GeZn2O3 (Imm2)

This crystal was built from CdZn2O3 (Imm2; itself made from ZnO by substitution) by replacing Cd by Ge.

How was it computed?
The geometry is from PBEsol (420 eV cutoff) under symmetry constraints. Single-point runs followed with the hybrid HSE06 and r2SCAN. Values from the machine-learned potential SevenNet-l3i5 follow a separate relaxation.

Computing times, on virtual CPUs of a shared Intel Xeon (Granite Rapids) server
Method | k-points | One run
PBEsol | 11×11×11 | 2.4 min on 1 CPU
r2SCAN | 11×11×11 | 2.7 min on 1 CPU
HSE06 | 6×6×6 | 2.4 min on 2 CPUs
SevenNet-l3i5 | n/a | under 1 s on 1 CPU
One run is the wall time to compute the 6-atom cell from scratch, at fixed geometry with those k-points, plus any analysis of its bands, orbitals and charges, which differs between methods.

A machine-learned potential finds that this structure, once disturbed, distorts and gains at least 50 meV per atom.

Where are the atoms?
Orthorhombic, Imm2 (No. 44), with a = 3.246 Å, b = 10.377 Å, c = 4.608 Å
O 4d (0, 0.1834, 0.740), 2b (1/2, 0, 0.282)
Zn 4d (0, 0.3316, 0.003)
Ge 2a (0, 0, 0.983)

Zn has 4 O at 1.96 to 2.02 Å; Ge has 4 O at 2.13 to 2.21 Å.

What does the calculation predict?
Property | Method and value
Band gap (eV) | PBEsol gives 0.89, HSE06 gives 1.64, r2SCAN gives 1.11
Formation energy (eV/atom) | PBEsol gives −1.180, SevenNet-l3i5 gives −1.155
Volume per atom (Å³) | PBEsol gives 12.93, SevenNet-l3i5 gives 13.89
Harmonic-mean electron mass (m_e) | PBEsol gives 0.623, r2SCAN gives 0.633
Harmonic-mean hole mass (m_e) | PBEsol gives 1.28, r2SCAN gives 1.32

In PBEsol the gap is direct; the valence edge is mainly O p and Ge s; the conduction edge is mainly Ge p and O p.

What is known of its stability?
At 0 K, SevenNet-l3i5 finds it unstable, with imaginary vibration at the zone centre (down to 72i cm⁻¹).